Relaxed structures: ZrMoSe3Te

Hydrostatic pressure was applied to ZrMoSe3Te. The atoms and the lattice relaxed at each pressure.

ZrMoSe3Te (P3m1), relaxed in LDA (GPAW):
{"group": "P3m1", "cell": {"a": 3.394, "c": 13.227}, "sites": [["Mo", "1b", "1/3", "2/3", 0.7429], ["Se", "1a", 0, 0, 0.6216], ["Se", "1a", 0, 0, 0.8643], ["Se", "1b", "1/3", "2/3", 0.397], ["Te", "1b", "1/3", "2/3", 0.1055], ["Zr", "1a", 0, 0, 0.2687]]}

ZrMoSe3Te (P3m1), relaxed in BEEF-vdW (VASP):
{"group": "P3m1", "cell": {"a": 3.535, "c": 14.185}, "sites": [["Mo", "1b", "1/3", "2/3", 0.7455], ["Se", "1a", 0, 0, 0.6316], ["Se", "1a", 0, 0, 0.8594], ["Se", "1b", "1/3", "2/3", 0.3836], ["Te", "1b", "1/3", "2/3", 0.1154], ["Zr", "1a", 0, 0, 0.2646]]}

ZrMoSe3Te (P3m1), at 1 GPa, relaxed in r2SCAN+rVV10 (our DFT code):
{"group": "P3m1", "cell": {"a": 3.496, "c": 13.257}, "sites": [["Mo", "1b", "1/3", "2/3", 0.744], ["Se", "1a", 0, 0, 0.6238], ["Se", "1a", 0, 0, 0.8644], ["Se", "1b", "1/3", "2/3", 0.3924], ["Te", "1b", "1/3", "2/3", 0.1091], ["Zr", "1a", 0, 0, 0.2664]]}

ZrMoSe3Te (P3m1), at 1 GPa, relaxed in rVV10 (our DFT code):
{"group": "P3m1", "cell": {"a": 3.53, "c": 13.356}, "sites": [["Mo", "1b", "1/3", "2/3", 0.7436], ["Se", "1a", 0, 0, 0.6218], ["Se", "1a", 0, 0, 0.8656], ["Se", "1b", "1/3", "2/3", 0.3947], ["Te", "1b", "1/3", "2/3", 0.107], ["Zr", "1a", 0, 0, 0.2672]]}

ZrMoSe3Te (P3m1), at 1 GPa, relaxed in LDA (GPAW):
{"group": "P3m1", "cell": {"a": 3.376, "c": 13.067}, "sites": [["Mo", "1b", "1/3", "2/3", 0.7431], ["Se", "1a", 0, 0, 0.62], ["Se", "1a", 0, 0, 0.8662], ["Se", "1b", "1/3", "2/3", 0.399], ["Te", "1b", "1/3", "2/3", 0.103], ["Zr", "1a", 0, 0, 0.2686]]}

ZrMoSe3Te (P3m1), at 1 GPa, relaxed in BEEF-vdW (VASP):
{"group": "P3m1", "cell": {"a": 3.51, "c": 13.655}, "sites": [["Mo", "1b", "1/3", "2/3", 0.7441], ["Se", "1a", 0, 0, 0.6256], ["Se", "1a", 0, 0, 0.8628], ["Se", "1b", "1/3", "2/3", 0.3906], ["Te", "1b", "1/3", "2/3", 0.1106], ["Zr", "1a", 0, 0, 0.2664]]}

ZrMoSe3Te (P3m1), at 2 GPa, relaxed in r2SCAN+rVV10 (our DFT code):
{"group": "P3m1", "cell": {"a": 3.478, "c": 13.108}, "sites": [["Mo", "1b", "1/3", "2/3", 0.744], ["Se", "1a", 0, 0, 0.6222], ["Se", "1a", 0, 0, 0.8659], ["Se", "1b", "1/3", "2/3", 0.3943], ["Te", "1b", "1/3", "2/3", 0.107], ["Zr", "1a", 0, 0, 0.2665]]}

ZrMoSe3Te (P3m1), at 2 GPa, relaxed in rVV10 (our DFT code):
{"group": "P3m1", "cell": {"a": 3.507, "c": 13.236}, "sites": [["Mo", "1b", "1/3", "2/3", 0.7436], ["Se", "1a", 0, 0, 0.6204], ["Se", "1a", 0, 0, 0.8669], ["Se", "1b", "1/3", "2/3", 0.3967], ["Te", "1b", "1/3", "2/3", 0.1049], ["Zr", "1a", 0, 0, 0.2675]]}

ZrMoSe3Te (P3m1), at 2 GPa, relaxed in LDA (GPAW):
{"group": "P3m1", "cell": {"a": 3.359, "c": 12.952}, "sites": [["Mo", "1b", "1/3", "2/3", 0.7431], ["Se", "1a", 0, 0, 0.6187], ["Se", "1a", 0, 0, 0.8676], ["Se", "1b", "1/3", "2/3", 0.4007], ["Te", "1b", "1/3", "2/3", 0.1011], ["Zr", "1a", 0, 0, 0.2687]]}

ZrMoSe3Te (P3m1), at 2 GPa, relaxed in BEEF-vdW (VASP):
{"group": "P3m1", "cell": {"a": 3.486, "c": 13.444}, "sites": [["Mo", "1b", "1/3", "2/3", 0.7439], ["Se", "1a", 0, 0, 0.6233], ["Se", "1a", 0, 0, 0.8646], ["Se", "1b", "1/3", "2/3", 0.3937], ["Te", "1b", "1/3", "2/3", 0.1077], ["Zr", "1a", 0, 0, 0.2669]]}

ZrMoSe3Te (P3m1), at 4 GPa, relaxed in r2SCAN+rVV10 (our DFT code):
{"group": "P3m1", "cell": {"a": 3.442, "c": 12.913}, "sites": [["Mo", "1b", "1/3", "2/3", 0.7439], ["Se", "1a", 0, 0, 0.6199], ["Se", "1a", 0, 0, 0.8681], ["Se", "1b", "1/3", "2/3", 0.3974], ["Te", "1b", "1/3", "2/3", 0.1037], ["Zr", "1a", 0, 0, 0.2669]]}

ZrMoSe3Te (P3m1), at 4 GPa, relaxed in rVV10 (our DFT code):
{"group": "P3m1", "cell": {"a": 3.465, "c": 13.073}, "sites": [["Mo", "1b", "1/3", "2/3", 0.7434], ["Se", "1a", 0, 0, 0.6182], ["Se", "1a", 0, 0, 0.8688], ["Se", "1b", "1/3", "2/3", 0.3999], ["Te", "1b", "1/3", "2/3", 0.1017], ["Zr", "1a", 0, 0, 0.268]]}

ZrMoSe3Te (P3m1), at 4 GPa, relaxed in LDA (GPAW):
{"group": "P3m1", "cell": {"a": 3.329, "c": 12.787}, "sites": [["Mo", "1b", "1/3", "2/3", 0.7432], ["Se", "1a", 0, 0, 0.6168], ["Se", "1a", 0, 0, 0.8697], ["Se", "1b", "1/3", "2/3", 0.4032], ["Te", "1b", "1/3", "2/3", 0.0984], ["Zr", "1a", 0, 0, 0.2687]]}

ZrMoSe3Te (P3m1), at 4 GPa, relaxed in BEEF-vdW (VASP):
{"group": "P3m1", "cell": {"a": 3.442, "c": 13.203}, "sites": [["Mo", "1b", "1/3", "2/3", 0.7436], ["Se", "1a", 0, 0, 0.6203], ["Se", "1a", 0, 0, 0.8671], ["Se", "1b", "1/3", "2/3", 0.3978], ["Te", "1b", "1/3", "2/3", 0.1036], ["Zr", "1a", 0, 0, 0.2675]]}
